Relaxed structures: PtPdNi2Si4

In PtPdNi2Si4, one Pt atom in 4 was replaced by Co or Au. All runs used one cell of 32 atoms, in which the atoms and the lattice relaxed.

PtPdNi2Si4 (Pm), relaxed in PBE:
{"group": "Pm", "cell": {"a": 5.398, "b": 3.486, "c": 5.867, "beta": 90.03}, "sites": [["Ni", "1a", 0.0035, 0, 0.1933], ["Ni", "1b", 0.4961, 0.5, 0.6947], ["Pd", "1b", 0.9915, 0.5, 0.8146], ["Pt", "1a", 0.508, 0, 0.313], ["Si", "1a", 0.1794, 0, 0.5784], ["Si", "1a", 0.6702, 0, 0.9137], ["Si", "1b", 0.3219, 0.5, 0.077], ["Si", "1b", 0.8295, 0.5, 0.4155]]}

Co substituting for Pt in PtPdNi2Si4 (Pm), 1 in 4, relaxed in PBE:
32
Lattice="-5.3667 0 5.8418 5.387 0 5.8608 -5.3769 6.8957 -0.0095" pbc="T T T"
Ni -2.709 1.711 1.781
Ni -2.707 5.179 1.806
Si -4.424 3.447 2.457
Si 1.087 0 2.564
Si -0.913 1.734 3.422
Si -6.289 5.162 3.413
Si -0.984 5.244 3.433
Pt -2.633 0 4.027
Co 2.763 0 4.038
Pt -2.655 3.467 4.022
Ni 0.052 0 4.719
Ni -5.364 3.404 4.704
Ni 0.013 3.492 4.713
Si 1.765 1.621 5.343
Si -3.612 5.275 5.333
Si -3.634 1.732 5.415
Si 3.567 0 6.235
Si -7.131 3.434 6.347
Si -1.756 0 6.366
Si -1.754 3.462 6.357
Pd -5.414 1.663 6.947
Pd -0.015 1.729 6.923
Pd -5.392 5.167 6.914
Pd -0.037 5.233 6.956
Ni -2.699 5.184 7.632
Ni -2.697 1.717 7.657
Si 0.998 0 8.311
Si -4.414 3.449 8.308
Si -0.973 1.651 9.285
Pt -2.645 3.429 9.873
Ni 0.031 0 10.558
Si -3.624 5.164 11.267

Au substituting for Pt in PtPdNi2Si4 (Pm), 1 in 4, relaxed in PBE:
32
Lattice="-5.4264 0 5.8797 5.4226 0 5.8764 -5.4245 6.9772 0.0017" pbc="T T T"
Ni -2.73 1.755 1.805
Ni -2.736 5.235 1.782
Si 0.921 0 2.444
Si -4.441 3.494 2.48
Si -0.932 1.741 3.433
Si -6.356 5.236 3.434
Si -0.88 5.186 3.431
Pt -2.678 0 4.038
Au 2.762 0 4.005
Pt -2.665 3.514 4.039
Ni 0.013 0 4.734
Ni 0.022 3.462 4.748
Ni -5.403 3.515 4.75
Si -3.683 1.755 5.414
Si 1.731 1.769 5.468
Si -3.693 5.208 5.47
Si -1.8 0 6.374
Si 3.654 0 6.429
Si -7.215 3.495 6.384
Si -1.79 3.482 6.383
Pd -0.063 1.734 6.976
Pd -5.471 1.764 6.957
Pd -5.487 5.243 6.977
Pd -0.046 5.213 6.955
Ni -2.737 1.743 7.66
Ni -2.731 5.222 7.683
Si 0.954 0 8.376
Si -4.443 3.484 8.358
Si -0.882 1.791 9.309
Pt -2.667 3.464 9.917
Ni 0.002 0 10.613
Si -3.685 5.223 11.292
